Relaxed structures: Mg3ZnO4

Shear strain was applied to Mg3ZnO4 between [001] and [110]. The strain is the decrease of the right angle between them, in hundredths of a radian. Only the atoms relaxed in the strained cells.

Mg3ZnO4 (Pm-3m), relaxed in PBE (CP2K):
{"group": "Pm-3m", "cell": {"a": 4.3}, "sites": [["Mg", "3c", 0, 0.5, 0.5], ["O", "1b", 0.5, 0.5, 0.5], ["O", "3d", 0, 0, 0.5], ["Zn", "1a", 0, 0, 0]]}

Mg3ZnO4 (Pm-3m), +0.75% shear strain between [001] and [110], relaxed in PBEsol (VASP):
{"group": "C2/m", "cell": {"a": 5.979, "b": 5.979, "c": 4.228, "beta": 90.43}, "sites": [["Mg", "2b", 0, 0.5, 0], ["Mg", "4f", 0.25, 0.25, 0.5], ["O", "2c", 0, 0, 0.5], ["O", "2d", 0, 0.5, 0.5], ["O", "4e", 0.25, 0.25, 0], ["Zn", "2a", 0, 0, 0]]}

Mg3ZnO4 (Pm-3m), +0.75% shear strain between [001] and [110], relaxed in r2SCAN (our DFT code):
{"group": "C2/m", "cell": {"a": 5.972, "b": 5.972, "c": 4.223, "beta": 90.43}, "sites": [["Mg", "2b", 0, 0.5, 0], ["Mg", "4f", 0.25, 0.25, 0.5], ["O", "2c", 0, 0, 0.5], ["O", "2d", 0, 0.5, 0.5], ["O", "4e", 0.25, 0.25, 0], ["Zn", "2a", 0, 0, 0]]}

Mg3ZnO4 (Pm-3m), +0.75% shear strain between [001] and [110], relaxed in PBE (CP2K):
{"group": "C2/m", "cell": {"a": 6.081, "b": 6.081, "c": 4.3, "beta": 90.43}, "sites": [["Mg", "2b", 0, 0.5, 0], ["Mg", "4f", 0.25, 0.25, 0.5], ["O", "2c", 0, 0, 0.5], ["O", "2d", 0, 0.5, 0.5], ["O", "4e", 0.25, 0.25, 0], ["Zn", "2a", 0, 0, 0]]}

Mg3ZnO4 (Pm-3m), +1.5% shear strain between [001] and [110], relaxed in PBEsol (VASP):
{"group": "C2/m", "cell": {"a": 5.979, "b": 5.979, "c": 4.228, "beta": 90.86}, "sites": [["Mg", "2b", 0, 0.5, 0], ["Mg", "4f", 0.25, 0.25, 0.5], ["O", "2c", 0, 0, 0.5], ["O", "2d", 0, 0.5, 0.5], ["O", "4e", 0.25, 0.25, 0], ["Zn", "2a", 0, 0, 0]]}

Mg3ZnO4 (Pm-3m), +1.5% shear strain between [001] and [110], relaxed in r2SCAN (our DFT code):
{"group": "C2/m", "cell": {"a": 5.972, "b": 5.972, "c": 4.223, "beta": 90.86}, "sites": [["Mg", "2b", 0, 0.5, 0], ["Mg", "4f", 0.25, 0.25, 0.5], ["O", "2c", 0, 0, 0.5], ["O", "2d", 0, 0.5, 0.5], ["O", "4e", 0.25, 0.25, 0], ["Zn", "2a", 0, 0, 0]]}

Mg3ZnO4 (Pm-3m), +1.5% shear strain between [001] and [110], relaxed in PBE (CP2K):
{"group": "C2/m", "cell": {"a": 6.081, "b": 6.081, "c": 4.3, "beta": 90.86}, "sites": [["Mg", "2b", 0, 0.5, 0], ["Mg", "4f", 0.25, 0.25, 0.5], ["O", "2c", 0, 0, 0.5], ["O", "2d", 0, 0.5, 0.5], ["O", "4e", 0.25, 0.25, 0], ["Zn", "2a", 0, 0, 0]]}

Mg3ZnO4 (Pm-3m), +2.25% shear strain between [001] and [110], relaxed in PBEsol (VASP):
{"group": "C2/m", "cell": {"a": 5.98, "b": 5.979, "c": 4.228, "beta": 91.29}, "sites": [["Mg", "2b", 0, 0.5, 0], ["Mg", "4f", 0.25, 0.25, 0.5], ["O", "2c", 0, 0, 0.5], ["O", "2d", 0, 0.5, 0.5], ["O", "4e", 0.25, 0.25, 0], ["Zn", "2a", 0, 0, 0]]}

Mg3ZnO4 (Pm-3m), +2.25% shear strain between [001] and [110], relaxed in r2SCAN (our DFT code):
{"group": "C2/m", "cell": {"a": 5.972, "b": 5.972, "c": 4.223, "beta": 91.29}, "sites": [["Mg", "2b", 0, 0.5, 0], ["Mg", "4f", 0.25, 0.25, 0.5], ["O", "2c", 0, 0, 0.5], ["O", "2d", 0, 0.5, 0.5], ["O", "4e", 0.25, 0.25, 0], ["Zn", "2a", 0, 0, 0]]}

Mg3ZnO4 (Pm-3m), +2.25% shear strain between [001] and [110], relaxed in PBE (CP2K):
{"group": "C2/m", "cell": {"a": 6.082, "b": 6.081, "c": 4.3, "beta": 91.29}, "sites": [["Mg", "2b", 0, 0.5, 0], ["Mg", "4f", 0.25, 0.25, 0.5], ["O", "2c", 0, 0, 0.5], ["O", "2d", 0, 0.5, 0.5], ["O", "4e", 0.25, 0.25, 0], ["Zn", "2a", 0, 0, 0]]}
